Computed properties of SnGe3Si2P8 (Pm)

SnGe3Si2P8 was built from SnGe3Si2N8 (Pm; itself made from Si3N4 by substitution) by replacing N by P.

PBEsol: plane-wave DFT (VASP), gave the structure
MACE-MPA-0: machine-learned potential, relaxed for itself

Computing times, on virtual CPUs of a shared server
Method | k-points | One run
PBEsol (VASP) | 4×8×4 | 3.2 min on 4 CPUs
MACE-MPA-0 | n/a | under 1 s on 1 CPU
One run is the wall time to compute the 14-atom cell from scratch, at fixed geometry with those k-points, plus any analysis of its bands, orbitals and charges, which differs between methods.

An atom moved by 0.9 Å as the cell relaxed, so its bonds may not be those that it was built with. A machine-learned potential finds that this structure, once disturbed, distorts and gains at least 30 meV per atom. The density of states is a broadened average over interpolated bands, and can be 20% or more from the value at the Fermi level itself. The formation energy's elemental references include orthorhombic P.

Formation energy (eV/atom): PBEsol gives 0.133, MACE-MPA-0 gives 0.105
Volume per atom (Å³): PBEsol gives 21.51, MACE-MPA-0 gives 21.98
Density of states within 0.4 eV of E_F (states/eV per atom): PBEsol gives 0.19

It has no band gap in PBEsol.

At 0 K, MACE-MPA-0 finds it unstable, with imaginary vibration at the zone centre (down to 124i cm⁻¹). In PBEsol it is unstable against its elements.

The crystal is monoclinic (Pm). Its primitive cell in POSCAR format:
SnGe3Si2P8
1.0
0 9.6876 -0.0321
3.626 0 0
0 -4.7914 -8.5577
P Si Ge Sn
8 2 3 1
Direct
0.322 0 0.6562
0.6707 0.5 0.3324
0.6217 0 0.6044
0.8033 0.5 0.0052
0.0078 0.5 0.7803
0.9882 0 0.3871
0.202 0.5 0.2233
0.3894 0 0.0026
0.8477 0.5 0.2509
0.7528 0.5 0.5882
0.2368 0 0.3891
0.1458 0 0.754
0.4047 0.5 0.1598
0.6072 0 0.8665